Crystal record: Al4Bi3Sb (I4mm)

Al4Bi3Sb was derived from InBi (P4/nmm) by replacing 25% of the Bi by Sb in an ordered pattern, then replacing In by Al.

Structure relaxed by PBEsol in our DFT code. Relaxed separately: the hybrid HSE06 (our DFT code) and r2SCAN (our DFT code).

Computing times, on virtual CPUs of a shared AMD EPYC server
Method | k-points | One run
PBEsol (our DFT code) | 7×7×7 | 47 s on 1 CPU
r2SCAN (our DFT code) | 7×7×7 | 44 s on 1 CPU
MS-B86bl (VASP) | 7×7×7 | not given
HSE06 (our DFT code) | 6×6×6 | 71 s on 6 CPUs
HSE06 (VASP) | 6×6×6 | not given
One run is the wall time to compute the 8-atom cell from scratch, at fixed geometry with those k-points, plus any analysis of its bands, orbitals and charges, which differs between methods. HSE06 (VASP) takes its exact exchange from every second k-point along each axis.

The cell's proportions changed by 38% as it relaxed. HSE06 tends to make a metal's bands too wide and its moments too large, so a GGA is often nearer to measurement. The density of states is a broadened average over interpolated bands, and can be 20% or more from the value at the Fermi level itself.

data_Al4Bi3Sb
_symmetry_space_group_name_H-M 'I4mm'
_symmetry_Int_Tables_number 107
_cell_length_a 6.081
_cell_length_b 6.081
_cell_length_c 11.896
_cell_angle_alpha 90
_cell_angle_beta 90
_cell_angle_gamma 90
loop_
_atom_site_label
_atom_site_fract_x
_atom_site_fract_y
_atom_site_fract_z
Al1 0.2499 0.2499 0.2512
Sb1 0 0 0.8986
Bi1 0 0 0.4104
Bi2 0 0.5 0.0931

Property | Method and value
Formation energy (eV/atom) | PBEsol gives 0.080, HSE06 gives −0.002, r2SCAN gives 0.019
Volume per atom (Å³) | PBEsol gives 27.49, HSE06 gives 30.89, r2SCAN gives 30.42
Bulk modulus (GPa) | PBEsol gives 28, r2SCAN gives 18
Density of states at E_F (states/eV per atom) | PBEsol gives 0.19, HSE06 gives 0.11, r2SCAN gives 0.15
Shear modulus (GPa) | PBEsol gives 16, r2SCAN gives 10
Debye temperature from elasticity (K) | PBEsol gives 171, r2SCAN gives 139

It has no band gap in PBEsol. It has none in HSE06 either. The machine-learned potential PET-MAD-S 1.6 has no result, as it relaxes the parent to another structure.

At 0 K, PBEsol finds no imaginary vibration at the zone centre, though HSE06 finds it unstable, with imaginary vibration at the zone centre (down to 33i cm⁻¹). In PBEsol it is unstable against its elements.